Crystal record: Al5PAs4 (I-4)

This crystal was built from Ga5PAs4 (I-4; itself made from GaAs by substitution) by replacing Ga by Al.

We optimised the atoms and lattice with plane-wave LDA in VASP, keeping the symmetry. We then ran the hybrid HSE06@PBE (GPAW) on the result. For comparison we relaxed it with the machine-learned potential MACE-MPA-0.

Computing times, on virtual CPUs of a shared server
Method | k-points | One run
LDA (VASP) | 5×5×5 | not given
HSE06@PBE (GPAW) | 3×3×3 | 45 s on 2 CPUs
MACE-MPA-0 | n/a | under 1 s on 1 CPU
One run is the wall time to compute the 10-atom cell from scratch, at fixed geometry with those k-points, plus any analysis of its bands, orbitals and charges, which differs between methods.

The HSE06@PBE k-mesh misses a band edge, which was reached by a step of 0.37 eV along the LDA bands. The formation energy's elemental references include orthorhombic P.

The crystal is tetragonal (I-4). Its primitive cell in POSCAR format:
Al5PAs4
1.0
4.4298 -4.4298 -2.8019
-4.4298 4.4298 -2.8019
4.4298 4.4298 2.8019
P Al As
1 5 4
Direct
0 0 0
0.0469 0.3403 0.9019
0.4384 0.145 0.0981
0.855 0.9531 0.2935
0.25 0.75 0.5
0.6597 0.5616 0.7065
0.2016 0.3996 0.6016
0.6004 0.202 0.802
0.4 0.7984 0.198
0.798 0.6 0.3984

At 0 K, MACE-MPA-0 finds no imaginary vibration in a supercell of 80 atoms.

Property | Method and value
Band gap (eV) | LDA gives 1.33, HSE06@PBE gives 2.10
Formation energy (eV/atom) | LDA gives −0.493, MACE-MPA-0 gives −0.516
Volume per atom (Å³) | LDA gives 21.99, MACE-MPA-0 gives 22.81
Bulk modulus (GPa) | MACE-MPA-0 gives 88
Harmonic-mean hole mass (m_e) | LDA gives 0.26

In LDA the gap is indirect; the valence edge is mainly As p; the conduction edge is mainly Al p and As s.